Relaxed structures: SnGeSb2Te5

Biaxial strain was applied to SnGeSb2Te5 in the (010) plane. Positive strain is tensile. Indices refer to the conventional cell of the ordered crystal (Cm). The atoms and the rest of the lattice relaxed, so that the only stress is the imposed one.

SnGeSb2Te5 (Cm), -1% biaxial strain in the (010) plane, relaxed in PBEsol:
{"group": "Cm", "cell": {"a": 13.343, "b": 6.104, "c": 9.394, "beta": 134.23}, "sites": [["Ge", "2a", 0.4824, 0, 0.9844], ["Sb", "2a", 0.1992, 0.5, 0.8159], ["Sb", "2a", 0.3174, 0, 0.2177], ["Sn", "2a", 0.0925, 0, 0.3707], ["Te", "2a", 0.1068, 0.5, 0.4004], ["Te", "2a", 0.2035, 0, 0.8072], ["Te", "2a", 0.2979, 0.5, 0.2112], ["Te", "2a", 0.4047, 0, 0.6141], ["Te", "2a", 0.4954, 0.5, 0.9784]]}

SnGeSb2Te5 (Cm), +1% biaxial strain in the (010) plane, relaxed in PBEsol:
{"group": "Cm", "cell": {"a": 13.613, "b": 6.099, "c": 9.584, "beta": 134.23}, "sites": [["Ge", "2a", 0.4841, 0, 0.9798], ["Sb", "2a", 0.1937, 0.5, 0.8104], ["Sb", "2a", 0.3156, 0, 0.2115], ["Sn", "2a", 0.0907, 0, 0.369], ["Te", "2a", 0.1015, 0.5, 0.4019], ["Te", "2a", 0.212, 0, 0.8158], ["Te", "2a", 0.2978, 0.5, 0.2051], ["Te", "2a", 0.4064, 0, 0.6181], ["Te", "2a", 0.4981, 0.5, 0.9883]]}

SnGeSb2Te5 (Cm), +2% biaxial strain in the (010) plane, relaxed in PBEsol:
{"group": "Cm", "cell": {"a": 13.747, "b": 6.096, "c": 9.679, "beta": 134.23}, "sites": [["Ge", "2a", 0.4857, 0, 0.9781], ["Sb", "2a", 0.1901, 0.5, 0.807], ["Sb", "2a", 0.3144, 0, 0.2074], ["Sn", "2a", 0.0889, 0, 0.3675], ["Te", "2a", 0.0994, 0.5, 0.4038], ["Te", "2a", 0.2165, 0, 0.8198], ["Te", "2a", 0.2978, 0.5, 0.2025], ["Te", "2a", 0.4076, 0, 0.6208], ["Te", "2a", 0.4998, 0.5, 0.9932]]}

SnGeSb2Te5 (Cm), +2% biaxial strain in the (010) plane, other dimensions held, relaxed in PBEsol:
{"group": "Cm", "cell": {"a": 13.747, "b": 6.101, "c": 9.679, "beta": 134.23}, "sites": [["Ge", "2a", 0.4856, 0, 0.9781], ["Sb", "2a", 0.1902, 0.5, 0.8071], ["Sb", "2a", 0.3144, 0, 0.2074], ["Sn", "2a", 0.0889, 0, 0.3674], ["Te", "2a", 0.0993, 0.5, 0.4037], ["Te", "2a", 0.2164, 0, 0.8198], ["Te", "2a", 0.2978, 0.5, 0.2025], ["Te", "2a", 0.4076, 0, 0.6208], ["Te", "2a", 0.4998, 0.5, 0.9932]]}
